Crystal record: MgNiAs (F-43m)

This crystal was modelled from MgNiSb (F-43m) by replacing Sb by As.

Structure relaxed by PBEsol in the program VASP. Relaxed separately: the machine-learned potential PET-OMAD-S and LDA (GPAW).

Computing times, on virtual CPUs of a shared Intel Xeon server
Method | k-points | One run
PBEsol (VASP) | 12×12×12 | not given
LDA (GPAW) | 12×12×12 | 36 s on 2 CPUs
r2SCAN (VASP) | 12×12×12 | not given
PET-OMAD-S | n/a | under 1 s on 1 CPU
One run is the wall time to compute the 3-atom cell from scratch, at fixed geometry with those k-points, plus any analysis of its bands, orbitals and charges, which differs between methods.

The properties listed below are for a state with no moment on Ni. The thermal expansion is from quasi-harmonic theory to first order, for the perfect crystal. Against 85 measured crystals, PBEsol's mean coefficient was typically 8% off in insulators and 12% in metals, mostly too low, and one time in ten a quarter off or more. The phonons were computed in supercells, with k-meshes of their own and a smearing of 0.3 eV. The learned potential's expansion is only a rough guide: typically 10% off PBEsol's, and at times a third or more. A metal's electrons add a small part, which the learned potential leaves out. The heat capacity is that of harmonic phonons and any free electrons at the static lattice, with the work of expansion. Against 97 measured crystals, PBEsol's heat capacity was typically 1.5% off, and one time in ten 5% or more.

The crystal is cubic (F-43m). Its primitive cell in POSCAR format:
MgNiAs
1.0
0 2.8606 2.8606
2.8606 0 2.8606
2.8606 2.8606 0
Mg Ni As
1 1 1
Direct
0.5 0.5 0.5
0.75 0.75 0.75
0 0 0

Property | PBEsol | PET-OMAD-S | LDA
Formation energy (eV/atom) | −0.432 | n/a | −0.465
Volume per atom (Å³) | 15.61 | 15.66 | 15.09
Mean linear thermal expansion coefficient at 300 K (10⁻⁶/K) | 15.4 | 14.5 | n/a
Heat capacity at constant pressure at 300 K (J/(K·mol of atoms)) | 24.0 | 23.6 | n/a

It has no band gap in PBEsol, and the states at the Fermi level are mainly Ni d and As p.

At 0 K, PBEsol finds no imaginary vibration at the zone centre.